Relaxed structures: HfTiGe2Si2

Films of HfTiGe2Si2 with (110) faces were cut to different thicknesses. Each has the bulk's composition, and bare surfaces. Indices refer to the conventional cell of the ordered crystal (F222). The in-plane lattice was held at the bulk's, and all atoms relaxed.

HfTiGe2Si2 (F222), relaxed in r2SCAN+rVV10:
{"group": "F222", "cell": {"a": 5.0, "b": 8.563, "c": 8.835}, "sites": [["Ge", "8f", 0, 0.16, 0], ["Hf", "4d", 0.25, 0.25, 0.75], ["Si", "8i", 0.25, 0.088, 0.25], ["Ti", "4b", 0, 0, 0.5]]}

The (110) surface of HfTiGe2Si2 (F222), 4.3 Å film, relaxed in r2SCAN:
12
Lattice="8.8496 0 0 0 4.9735 0 0 0 16.5544" pbc="T T F"
Ge 0.402 0.599 6.825
Si 1.68 3.143 7.021
Ge 5.616 1.861 7.126
Hf 3.082 0.616 7.51
Si 5.565 4.325 7.529
Ti 7.993 3.046 7.674
Ti 3.568 3.095 8.881
Hf 7.507 0.552 9.044
Si 1.14 1.815 9.025
Ge 1.191 4.28 9.428
Si 6.105 2.998 9.534
Ge 4.827 0.568 9.729

The (110) surface of HfTiGe2Si2 (F222), 4.3 Å film, relaxed in r2SCAN+rVV10:
12
Lattice="8.8337 0 0 0 4.9588 0 0 0 16.5544" pbc="T T F"
Ge 0.396 0.606 6.828
Si 1.678 3.122 7.013
Ge 5.607 1.853 7.135
Hf 3.076 0.609 7.507
Si 5.558 4.312 7.525
Ti 7.978 3.041 7.678
Ti 3.561 3.081 8.876
Hf 7.493 0.554 9.048
Si 1.141 1.811 9.029
Ge 1.19 4.27 9.419
Si 6.095 3.001 9.542
Ge 4.813 0.558 9.727

The (110) surface of HfTiGe2Si2 (F222), 6.4 Å film, relaxed in r2SCAN:
18
Lattice="8.8496 0 0 0 4.9735 0 0 0 18.7042" pbc="T T F"
Ge 4.319 2.519 6.29
Si 6.829 4.621 6.437
Ge 4.613 0.277 7.522
Ge 8.397 1.215 7.7
Si 2.616 3.692 7.712
Si 6.463 2.66 7.884
Ti 0.078 3.725 8.13
Hf 2.105 1.231 8.231
Ti 4.502 2.436 9.352
Hf 6.515 4.923 9.352
Hf 2.105 3.64 10.474
Ti 0.078 1.147 10.574
Si 6.463 2.212 10.82
Si 2.616 1.18 10.992
Ge 8.397 3.657 11.004
Ge 4.613 4.594 11.182
Si 6.829 0.251 12.267
Ge 4.319 2.353 12.414

The (110) surface of HfTiGe2Si2 (F222), 6.4 Å film, relaxed in PBEsol:
18
Lattice="8.8294 0 0 0 4.9314 0 0 0 18.7042" pbc="T T F"
Ge 4.346 2.48 6.332
Si 6.796 4.55 6.466
Ge 4.583 0.221 7.592
Ge 8.396 1.178 7.677
Si 2.588 3.642 7.709
Si 6.458 2.591 7.939
Ti 0.076 3.666 8.158
Hf 2.094 1.206 8.256
Ti 4.471 2.415 9.352
Hf 6.53 4.881 9.352
Hf 2.094 3.624 10.449
Ti 0.076 1.164 10.546
Si 6.458 2.239 10.765
Si 2.588 1.188 10.996
Ge 8.396 3.653 11.027
Ge 4.583 4.61 11.112
Si 6.796 0.281 12.238
Ge 4.346 2.35 12.372

The (110) surface of HfTiGe2Si2 (F222), 6.4 Å film, relaxed in r2SCAN+rVV10:
18
Lattice="8.8337 0 0 0 4.9588 0 0 0 18.7042" pbc="T T F"
Ge 4.317 2.504 6.295
Si 6.814 4.603 6.437
Ge 4.601 0.268 7.534
Ge 8.384 1.206 7.694
Si 2.61 3.678 7.706
Si 6.453 2.647 7.889
Ti 0.08 3.709 8.136
Hf 2.099 1.225 8.238
Ti 4.491 2.429 9.352
Hf 6.507 4.908 9.352
Hf 2.099 3.632 10.466
Ti 0.08 1.149 10.568
Si 6.453 2.211 10.815
Si 2.61 1.179 10.998
Ge 8.384 3.651 11.01
Ge 4.601 4.589 11.17
Si 6.814 0.254 12.267
Ge 4.317 2.354 12.409

The (110) surface of HfTiGe2Si2 (F222), 8.6 Å film, relaxed in r2SCAN:
24
Lattice="8.8496 0 0 0 4.9735 0 0 0 20.8539" pbc="T T F"
Si 6.483 4.1 6.4
Ge 4.485 2.631 6.457
Hf 2.31 1.361 7.266
Ti 8.799 3.716 7.368
Ge 4.526 0.04 7.784
Ge 8.698 1.215 8.137
Si 6.625 2.468 8.155
Si 2.29 3.823 8.461
Ti 4.414 2.471 9.382
Hf 6.65 4.914 9.396
Si 2.244 1.17 9.981
Ge 8.848 3.55 10.034
Ge 4.423 0.053 10.819
Si 6.669 2.433 10.873
Ti 8.839 1.132 11.472
Hf 2.226 3.663 11.458
Si 6.715 4.753 12.393
Si 2.2 1.135 12.699
Ge 4.273 2.388 12.717
Ge 0.101 3.562 13.07
Ti 4.375 4.861 13.485
Hf 6.734 2.241 13.588
Ge 0.061 0.972 14.397
Si 2.058 4.476 14.454

The (110) surface of HfTiGe2Si2 (F222), 8.6 Å film, relaxed in r2SCAN+rVV10:
24
Lattice="8.8337 0 0 0 4.9588 0 0 0 20.8539" pbc="T T F"
Si 6.476 4.097 6.411
Ge 4.478 2.63 6.465
Hf 2.303 1.342 7.245
Ti 8.791 3.7 7.365
Ge 4.507 0.025 7.806
Ge 8.715 1.21 8.214
Si 6.621 2.453 8.155
Si 2.276 3.795 8.474
Ti 4.401 2.458 9.378
Hf 6.637 4.902 9.398
Si 2.218 1.165 9.97
Ge 8.83 3.541 10.032
Ge 4.413 0.051 10.821
Si 6.635 2.427 10.884
Ti 8.818 1.134 11.476
Hf 2.22 3.65 11.455
Si 6.693 4.756 12.38
Ge 4.298 2.382 12.64
Si 2.204 1.139 12.699
Ge 0.09 3.567 13.048
Ti 4.374 4.851 13.489
Hf 6.72 2.25 13.609
Ge 0.061 0.963 14.389
Si 2.059 4.454 14.443

The (110) surface of HfTiGe2Si2 (F222), 10.7 Å film, relaxed in r2SCAN:
30
Lattice="8.8496 0 0 0 4.9735 0 0 0 23.0037" pbc="T T F"
Si 6.5 4.097 6.389
Ge 4.465 2.682 6.461
Hf 2.313 1.33 7.249
Ti 8.801 3.715 7.371
Ge 4.493 4.969 7.812
Si 6.636 2.45 8.124
Ge 8.762 1.227 8.255
Si 2.271 3.786 8.46
Ti 4.407 2.429 9.335
Hf 6.658 4.914 9.329
Si 2.188 1.161 9.989
Ge 0.025 3.604 10.026
Ge 4.405 0.007 10.785
Si 6.657 2.477 10.836
Ti 0.007 1.167 11.502
Hf 2.214 3.654 11.502
Ge 4.405 2.327 12.219
Si 6.657 4.83 12.167
Si 2.188 1.174 13.015
Ge 0.025 3.704 12.978
Hf 6.658 2.393 13.675
Ti 4.407 4.878 13.668
Si 2.271 3.521 14.543
Ge 8.762 1.107 14.748
Si 6.636 4.857 14.88
Ge 4.493 2.339 15.191
Ti 8.801 3.593 15.633
Hf 2.313 1.004 15.755
Ge 4.465 4.626 16.543
Si 6.5 3.211 16.615

The (110) surface of HfTiGe2Si2 (F222), 10.7 Å film, relaxed in PBEsol:
30
Lattice="8.8294 0 0 0 4.9314 0 0 0 23.0037" pbc="T T F"
Ge 4.456 2.67 6.521
Si 6.513 4.189 6.481
Hf 2.285 1.308 7.25
Ti 8.805 3.669 7.378
Ge 4.472 0.026 7.86
Si 6.618 2.42 8.118
Ge 8.766 1.201 8.344
Si 2.256 3.735 8.505
Ti 4.398 2.417 9.359
Hf 6.64 4.878 9.356
Si 2.172 1.166 10.002
Ge 0.024 3.58 10.035
Ge 4.392 0 10.789
Si 6.634 2.444 10.832
Ti 8.823 1.157 11.502
Hf 2.21 3.623 11.502
Ge 4.392 2.315 12.214
Si 6.634 4.802 12.171
Si 2.172 1.148 13.001
Ge 0.024 3.665 12.968
Hf 6.64 2.368 13.648
Ti 4.398 4.829 13.645
Si 2.256 3.51 14.499
Ge 8.766 1.114 14.659
Si 6.618 4.826 14.886
Ge 4.472 2.288 15.144
Ti 8.805 3.576 15.626
Hf 2.285 1.007 15.754
Si 6.513 3.057 16.522
Ge 4.456 4.575 16.482

The (110) surface of HfTiGe2Si2 (F222), 10.7 Å film, relaxed in r2SCAN+rVV10:
30
Lattice="8.8337 0 0 0 4.9588 0 0 0 23.0037" pbc="T T F"
Si 6.489 4.108 6.405
Ge 4.457 2.675 6.472
Hf 2.303 1.322 7.249
Ti 8.792 3.704 7.372
Ge 4.481 4.956 7.828
Si 6.626 2.442 8.125
Ge 8.753 1.223 8.282
Si 2.264 3.77 8.475
Ti 4.4 2.424 9.341
Hf 6.646 4.902 9.337
Si 2.183 1.159 9.993
Ge 0.024 3.594 10.029
Ge 4.397 0.005 10.788
Si 6.643 2.469 10.836
Ti 0.004 1.164 11.502
Hf 2.211 3.643 11.502
Ge 4.397 2.322 12.215
Si 6.643 4.817 12.168
Si 2.183 1.169 13.011
Ge 0.024 3.692 12.974
Hf 6.646 2.384 13.667
Ti 4.4 4.862 13.663
Si 2.264 3.516 14.528
Ge 8.753 1.105 14.722
Si 6.626 4.844 14.879
Ge 4.481 2.33 15.176
Ti 8.792 3.582 15.632
Hf 2.303 1.005 15.755
Ge 4.457 4.611 16.531
Si 6.489 3.178 16.599
